Relaxed structures: CuBC4N4

In CuBC4N4, one Cu atom in 4 was replaced by Ag or Cd. All runs used one cell of 40 atoms, in which the atoms and the lattice relaxed.

CuBC4N4 (P-43m), relaxed in r2SCAN (our DFT code):
{"group": "P-43m", "cell": {"a": 5.385}, "sites": [["B", "1b", 0.5, 0.5, 0.5], ["C", "4e", 0.3303, 0.3303, 0.6697], ["Cu", "1a", 0, 0, 0], ["N", "4e", 0.2067, 0.2067, 0.7933]]}

CuBC4N4 (P-43m), relaxed in N12 (VASP):
{"group": "P-43m", "cell": {"a": 5.376}, "sites": [["B", "1b", 0.5, 0.5, 0.5], ["C", "4e", 0.3316, 0.3316, 0.6684], ["Cu", "1a", 0, 0, 0], ["N", "4e", 0.2088, 0.2088, 0.7912]]}

CuBC4N4 (P-43m), relaxed in r2SCAN+D3(BJ)-ATM (our DFT code):
{"group": "P-43m", "cell": {"a": 5.373}, "sites": [["B", "1b", 0.5, 0.5, 0.5], ["C", "4e", 0.3302, 0.3302, 0.6698], ["Cu", "1a", 0, 0, 0], ["N", "4e", 0.2064, 0.2064, 0.7936]]}

Ag substituting for Cu in CuBC4N4 (P-43m), 1 in 4, relaxed in r2SCAN (our DFT code):
{"group": "I-43m", "cell": {"a": 10.935}, "sites": [["Ag", "2a", 0, 0, 0], ["B", "8c", 0.2387, 0.2387, 0.2387], ["C", "8c", 0.1777, 0.1777, 0.8223], ["C", "24g", 0.1567, 0.1567, 0.3254], ["Cu", "6b", 0, 0, 0.5], ["N", "8c", 0.117, 0.117, 0.883], ["N", "24g", 0.0994, 0.0994, 0.3929]]}

Ag substituting for Cu in CuBC4N4 (P-43m), 1 in 4, relaxed in PBEsol (our DFT code):
{"group": "I-43m", "cell": {"a": 10.887}, "sites": [["Ag", "2a", 0, 0, 0], ["B", "8c", 0.2397, 0.2397, 0.2397], ["C", "8c", 0.1764, 0.1764, 0.8236], ["C", "24g", 0.1574, 0.1574, 0.3265], ["Cu", "6b", 0, 0, 0.5], ["N", "8c", 0.1151, 0.1151, 0.8849], ["N", "24g", 0.0991, 0.0991, 0.394]]}

Ag substituting for Cu in CuBC4N4 (P-43m), 1 in 4, relaxed in N12 (VASP):
{"group": "I-43m", "cell": {"a": 10.908}, "sites": [["Ag", "2a", 0, 0, 0], ["B", "8c", 0.2396, 0.2396, 0.2396], ["C", "8c", 0.1775, 0.1775, 0.8225], ["C", "24g", 0.1581, 0.1581, 0.3255], ["Cu", "6b", 0, 0, 0.5], ["N", "8c", 0.117, 0.117, 0.883], ["N", "24g", 0.1007, 0.1007, 0.392]]}

Ag substituting for Cu in CuBC4N4 (P-43m), 1 in 4, relaxed in r2SCAN+D3(BJ)-ATM (our DFT code):
{"group": "I-43m", "cell": {"a": 10.907}, "sites": [["Ag", "2a", 0, 0, 0], ["B", "8c", 0.2388, 0.2388, 0.2388], ["C", "8c", 0.1775, 0.1775, 0.8225], ["C", "24g", 0.1568, 0.1568, 0.3256], ["Cu", "6b", 0, 0, 0.5], ["N", "8c", 0.1166, 0.1166, 0.8834], ["N", "24g", 0.0994, 0.0994, 0.3933]]}

Ag substituting for Cu in CuBC4N4 (P-43m), 1 in 4, relaxed in HSE06 (our DFT code):
{"group": "I-43m", "cell": {"a": 11.035}, "sites": [["Ag", "2a", 0, 0, 0], ["B", "8c", 0.2395, 0.2395, 0.2395], ["C", "8c", 0.1777, 0.1777, 0.8223], ["C", "24g", 0.158, 0.158, 0.3253], ["Cu", "6b", 0, 0, 0.5], ["N", "8c", 0.1178, 0.1178, 0.8822], ["N", "24g", 0.1011, 0.1011, 0.391]]}

Cd substituting for Cu in CuBC4N4 (P-43m), 1 in 4, spin-polarized, relaxed in r2SCAN (our DFT code):
{"group": "I-43m", "cell": {"a": 10.915}, "sites": [["B", "8c", 0.2407, 0.2407, 0.2407], ["C", "8c", 0.1757, 0.1757, 0.8243], ["C", "24g", 0.1581, 0.1581, 0.327], ["Cd", "2a", 0, 0, 0], ["Cu", "6b", 0, 0, 0.5], ["N", "8c", 0.1145, 0.1145, 0.8855], ["N", "24g", 0.1001, 0.1001, 0.3939]]}

Cd substituting for Cu in CuBC4N4 (P-43m), 1 in 4, spin-polarized, relaxed in PBEsol (our DFT code):
{"group": "I-43m", "cell": {"a": 10.881}, "sites": [["B", "8c", 0.2407, 0.2407, 0.2407], ["C", "8c", 0.1756, 0.1756, 0.8244], ["C", "24g", 0.158, 0.158, 0.3272], ["Cd", "2a", 0, 0, 0], ["Cu", "6b", 0, 0, 0.5], ["N", "8c", 0.1138, 0.1138, 0.8862], ["N", "24g", 0.0995, 0.0995, 0.3946]]}

Cd substituting for Cu in CuBC4N4 (P-43m), 1 in 4, spin-polarized, relaxed in N12 (VASP):
{"group": "I-43m", "cell": {"a": 10.885}, "sites": [["B", "8c", 0.2416, 0.2416, 0.2416], ["C", "8c", 0.1755, 0.1755, 0.8245], ["C", "24g", 0.1594, 0.1594, 0.3271], ["Cd", "2a", 0, 0, 0], ["Cu", "6b", 0, 0, 0.5], ["N", "8c", 0.1145, 0.1145, 0.8855], ["N", "24g", 0.1013, 0.1013, 0.3929]]}

Cd substituting for Cu in CuBC4N4 (P-43m), 1 in 4, spin-polarized, relaxed in r2SCAN+D3(BJ)-ATM (our DFT code):
{"group": "I-43m", "cell": {"a": 10.889}, "sites": [["B", "8c", 0.2406, 0.2406, 0.2406], ["C", "8c", 0.1757, 0.1757, 0.8243], ["C", "24g", 0.158, 0.158, 0.327], ["Cd", "2a", 0, 0, 0], ["Cu", "6b", 0, 0, 0.5], ["N", "8c", 0.1144, 0.1144, 0.8856], ["N", "24g", 0.1, 0.1, 0.3941]]}
